Relaxed structures: TaRu

Films of TaRu with (11-20) faces were cut to different thicknesses. Each has the bulk's composition, and bare surfaces. The in-plane lattice was held at the bulk's, and all atoms relaxed.

The (11-20) surface of TaRu (R-3m), 4.4 Å film, relaxed in PBEsol (VASP):
6
Lattice="4.5974 0.0024 0 -1.8504 4.6972 0 0 0 15.9161" pbc="T T F"
Ta -0.925 2.349 6.627
Ru 2.299 0.001 6.678
Ta 0 0 7.958
Ru 1.374 2.35 7.958
Ru 2.299 0.001 9.238
Ta -0.925 2.349 9.289

The (11-20) surface of TaRu (R-3m), 5.8 Å film, relaxed in PBEsol (VASP):
8
Lattice="4.5974 0.0024 0 -1.8504 4.6972 0 0 0 17.3741" pbc="T T F"
Ta -0.925 2.349 6.575
Ru 2.299 0.001 6.824
Ta 0 0 7.929
Ru 1.374 2.35 7.895
Ta -0.925 2.349 9.445
Ru 2.299 0.001 9.479
Ru 1.374 2.35 10.55
Ta 0 0 10.799

The (11-20) surface of TaRu (R-3m), 7.3 Å film, relaxed in PBEsol (VASP):
10
Lattice="4.5974 0.0024 0 -1.8504 4.6972 0 0 0 18.8322" pbc="T T F"
Ta -0.925 2.349 6.547
Ru 2.299 0.001 6.771
Ta 0 0 7.895
Ru 1.374 2.35 7.928
Ru 2.299 0.001 9.416
Ta -0.925 2.349 9.416
Ta 0 0 10.937
Ru 1.374 2.35 10.904
Ru 2.299 0.001 12.061
Ta -0.925 2.349 12.285

The (11-20) surface of TaRu (R-3m), 8.7 Å film, relaxed in PBEsol (VASP):
12
Lattice="4.5974 0.0024 0 -1.8504 4.6972 0 0 0 20.2902" pbc="T T F"
Ta -0.925 2.349 6.547
Ru 2.299 0.001 6.807
Ta 0 0 7.88
Ru 1.374 2.35 7.929
Ta -0.925 2.349 9.409
Ru 2.299 0.001 9.452
Ru 1.374 2.35 10.838
Ta 0 0 10.881
Ru 2.299 0.001 12.361
Ta -0.925 2.349 12.41
Ru 1.374 2.35 13.483
Ta 0 0 13.743
